Magnetic moments of Tm4NiCd (F-43m)

The starting structure is Materials Project mp-1207915.

Method
VASP relaxed the atoms and the lattice in PBE, with PBE PAW potentials (Ni_pv, Cd, Tm_3), a 520 eV cutoff, Gaussian smearing of 0.1 eV and 4×4×4 k-points along the computed cell's own vectors. The spins are collinear and spin–orbit coupling is left out, so no moment has an orbital part. An atom's moment is the part within a sphere round it, so the atoms' moments needn't add up to the cell's.

Computing times, on virtual CPUs of a shared server
Method | k-points | Work | Runs | Total CPU time
PBE (VASP) | 4×4×4 | 1 cell of 24 atoms, relaxed | 4 | 6.3 h
A total includes any relaxation, mostly from another method's geometry, and further runs for band edges, spin states, other properties or references, whose cells and meshes can differ.

The 4f electrons of Tm are frozen in the core, as in Tm³⁺, so no computed moment includes theirs. By Hund's rules the free ion has 7 μB, from spin and orbit together, and a crystal's field can lower that. The PBE formation energy is against the pure elements, each relaxed by the same method, and has no fitted corrections. In a test on known compounds, such values lay typically 0.05 eV per atom from measured enthalpies, and over 0.18 in one case of ten. It doesn't show whether the crystal is stable against other compounds.

Results
Net spin moment of the 24-atom cell, without the 4f electrons of Tm: PBE gives 0.00 μB
Formation energy: PBE gives −0.321 eV/atom
Volume: PBE gives 24.56 Å³ per atom

In PBE the state given has no atom with a moment of 0.1 μB or more, and no gap or one of under 0.1 eV. Its spins started with sizes of 1.5 μB on Ni. The crystal was first relaxed from a start with parallel spins, and two other patterns of signs were then tried at that geometry. Both ended with much the same moments as the first. An order that wasn't tried may lie lower. The relaxation kept the symmetry of the atoms and their starting spins. Any distortions of under 0.02 Å were then averaged out.

Structure
The crystal is cubic, F-43m (No. 216), with a = 13.310 Å. These and the sites are of the conventional cell, and the computed one has 24 atoms.

Element | Site | Position | Spin moment in PBE, without the 4f electrons of Tm (μB)
Ni | 16e | 0.1076, 0.1076, 0.3924 | 0.00
Cd | 16e | 0.1685, 0.1685, 0.8315 | 0.00
Tm | 16e | 0.0985, 0.0985, 0.5985 | 0.00
Tm | 24g | 0.0614, 1/4, 1/4 | 0.00
Tm | 24f | 0, 0, 0.1862 | 0.00

Experiment
The measured lattice constant a is 13.31 Å (Schappacher et al., 2008), while PBE gives 13.310 Å.